Relaxed structures: HfNi2Si2

In HfNi2Si2, one Hf atom in 5 was replaced by Mg, K or Sb. All runs used one cell of 25 atoms, in which the atoms and the lattice relaxed.

HfNi2Si2 (I4/mmm), relaxed in HSEsol (our DFT code):
{"group": "I4/mmm", "cell": {"a": 3.715, "c": 9.473}, "sites": [["Hf", "2a", 0, 0, 0], ["Ni", "4d", 0, 0.5, 0.25], ["Si", "4e", 0, 0, 0.379]]}

Mg substituting for Hf in HfNi2Si2 (I4/mmm), 1 in 5, relaxed in r2SCAN (our DFT code):
{"group": "I4/m", "cell": {"a": 8.389, "c": 9.549}, "sites": [["Hf", "8h", 0.1021, 0.7015, 0.5], ["Mg", "2a", 0, 0, 0], ["Ni", "4d", 0, 0.5, 0.25], ["Ni", "16i", 0.1004, 0.2003, 0.2474], ["Si", "4e", 0, 0, 0.3794], ["Si", "16i", 0.1008, 0.697, 0.1205]]}

Mg substituting for Hf in HfNi2Si2 (I4/mmm), 1 in 5, relaxed in PBEsol (our DFT code):
{"group": "I4/m", "cell": {"a": 8.366, "c": 9.53}, "sites": [["Hf", "8h", 0.1021, 0.7015, 0.5], ["Mg", "2a", 0, 0, 0], ["Ni", "4d", 0, 0.5, 0.25], ["Ni", "16i", 0.1001, 0.2001, 0.2468], ["Si", "4e", 0, 0, 0.3795], ["Si", "16i", 0.1013, 0.6965, 0.1205]]}

Mg substituting for Hf in HfNi2Si2 (I4/mmm), 1 in 5, relaxed in SG4 (VASP):
{"group": "I4/m", "cell": {"a": 8.358, "c": 9.539}, "sites": [["Hf", "8h", 0.102, 0.7014, 0.5], ["Mg", "2a", 0, 0, 0], ["Ni", "4d", 0, 0.5, 0.25], ["Ni", "16i", 0.1002, 0.2001, 0.2471], ["Si", "4e", 0, 0, 0.3799], ["Si", "16i", 0.1011, 0.6967, 0.1201]]}

Mg substituting for Hf in HfNi2Si2 (I4/mmm), 1 in 5, relaxed in HSE06 (our DFT code):
{"group": "I4/m", "cell": {"a": 8.451, "c": 9.422}, "sites": [["Hf", "8h", 0.1022, 0.7019, 0.5], ["Mg", "2a", 0, 0, 0], ["Ni", "4d", 0, 0.5, 0.25], ["Ni", "16i", 0.1007, 0.1994, 0.2461], ["Si", "4e", 0, 0, 0.3781], ["Si", "16i", 0.1014, 0.6958, 0.1229]]}

Mg substituting for Hf in HfNi2Si2 (I4/mmm), 1 in 5, relaxed in HSEsol (our DFT code):
{"group": "I4/m", "cell": {"a": 8.385, "c": 9.363}, "sites": [["Hf", "8h", 0.1021, 0.702, 0.5], ["Mg", "2a", 0, 0, 0], ["Ni", "4d", 0, 0.5, 0.25], ["Ni", "16i", 0.1007, 0.1994, 0.2461], ["Si", "4e", 0, 0, 0.3779], ["Si", "16i", 0.1015, 0.6957, 0.1231]]}

K substituting for Hf in HfNi2Si2 (I4/mmm), 1 in 5, relaxed in r2SCAN (our DFT code):
{"group": "I4/m", "cell": {"a": 8.5, "c": 9.543}, "sites": [["Hf", "8h", 0.1037, 0.7031, 0.5], ["K", "2a", 0, 0, 0], ["Ni", "4d", 0, 0.5, 0.25], ["Ni", "16i", 0.1017, 0.2025, 0.2513], ["Si", "4e", 0, 0, 0.3777], ["Si", "16i", 0.0995, 0.6956, 0.1219]]}

K substituting for Hf in HfNi2Si2 (I4/mmm), 1 in 5, relaxed in PBEsol (our DFT code):
{"group": "I4/m", "cell": {"a": 8.458, "c": 9.536}, "sites": [["Hf", "8h", 0.1033, 0.7028, 0.5], ["K", "2a", 0, 0, 0], ["Ni", "4d", 0, 0.5, 0.25], ["Ni", "16i", 0.1017, 0.2025, 0.2518], ["Si", "4e", 0, 0, 0.3781], ["Si", "16i", 0.0991, 0.6965, 0.1215]]}

K substituting for Hf in HfNi2Si2 (I4/mmm), 1 in 5, relaxed in SG4 (VASP):
{"group": "I4/m", "cell": {"a": 8.455, "c": 9.537}, "sites": [["Hf", "8h", 0.1032, 0.7028, 0.5], ["K", "2a", 0, 0, 0], ["Ni", "4d", 0, 0.5, 0.25], ["Ni", "16i", 0.1016, 0.2024, 0.2516], ["Si", "4e", 0, 0, 0.3786], ["Si", "16i", 0.0993, 0.6963, 0.1212]]}

K substituting for Hf in HfNi2Si2 (I4/mmm), 1 in 5, relaxed in HSE06 (our DFT code):
{"group": "I4/m", "cell": {"a": 8.56, "c": 9.42}, "sites": [["Hf", "8h", 0.104, 0.7032, 0.5], ["K", "2a", 0, 0, 0], ["Ni", "4d", 0, 0.5, 0.25], ["Ni", "16i", 0.1027, 0.202, 0.252], ["Si", "4e", 0, 0, 0.3766], ["Si", "16i", 0.0987, 0.6956, 0.124]]}

K substituting for Hf in HfNi2Si2 (I4/mmm), 1 in 5, relaxed in HSEsol (our DFT code):
{"group": "I4/m", "cell": {"a": 8.489, "c": 9.359}, "sites": [["Hf", "8h", 0.1038, 0.7032, 0.5], ["K", "2a", 0, 0, 0], ["Ni", "4d", 0, 0.5, 0.25], ["Ni", "16i", 0.1027, 0.2021, 0.2519], ["Si", "4e", 0, 0, 0.3763], ["Si", "16i", 0.0987, 0.6959, 0.1242]]}

Sb substituting for Hf in HfNi2Si2 (I4/mmm), 1 in 5, relaxed in r2SCAN (our DFT code):
{"group": "I4/m", "cell": {"a": 8.456, "c": 9.558}, "sites": [["Hf", "8h", 0.1029, 0.7033, 0.5], ["Ni", "4d", 0, 0.5, 0.25], ["Ni", "16i", 0.1007, 0.2004, 0.2467], ["Sb", "2a", 0, 0, 0], ["Si", "4e", 0, 0, 0.3789], ["Si", "16i", 0.102, 0.6933, 0.1214]]}

Sb substituting for Hf in HfNi2Si2 (I4/mmm), 1 in 5, relaxed in PBEsol (our DFT code):
{"group": "I4/m", "cell": {"a": 8.426, "c": 9.543}, "sites": [["Hf", "8h", 0.103, 0.703, 0.5], ["Ni", "4d", 0, 0.5, 0.25], ["Ni", "16i", 0.1006, 0.2003, 0.2466], ["Sb", "2a", 0, 0, 0], ["Si", "4e", 0, 0, 0.3789], ["Si", "16i", 0.1021, 0.6934, 0.1213]]}

Sb substituting for Hf in HfNi2Si2 (I4/mmm), 1 in 5, relaxed in SG4 (VASP):
{"group": "I4/m", "cell": {"a": 8.418, "c": 9.544}, "sites": [["Hf", "8h", 0.1029, 0.7029, 0.5], ["Ni", "4d", 0, 0.5, 0.25], ["Ni", "16i", 0.1006, 0.2002, 0.2467], ["Sb", "2a", 0, 0, 0], ["Si", "4e", 0, 0, 0.3794], ["Si", "16i", 0.102, 0.6935, 0.1209]]}

Sb substituting for Hf in HfNi2Si2 (I4/mmm), 1 in 5, relaxed in HSE06 (our DFT code):
{"group": "I4/m", "cell": {"a": 8.537, "c": 9.38}, "sites": [["Hf", "8h", 0.1031, 0.7041, 0.5], ["Ni", "4d", 0, 0.5, 0.25], ["Ni", "16i", 0.1003, 0.1992, 0.2434], ["Sb", "2a", 0, 0, 0], ["Si", "4e", 0, 0, 0.3774], ["Si", "16i", 0.104, 0.6912, 0.1242]]}

Sb substituting for Hf in HfNi2Si2 (I4/mmm), 1 in 5, relaxed in HSEsol (our DFT code):
{"group": "I4/m", "cell": {"a": 8.472, "c": 9.313}, "sites": [["Hf", "8h", 0.103, 0.7041, 0.5], ["Ni", "4d", 0, 0.5, 0.25], ["Ni", "16i", 0.1, 0.1992, 0.2431], ["Sb", "2a", 0, 0, 0], ["Si", "4e", 0, 0, 0.3771], ["Si", "16i", 0.1042, 0.6911, 0.1245]]}
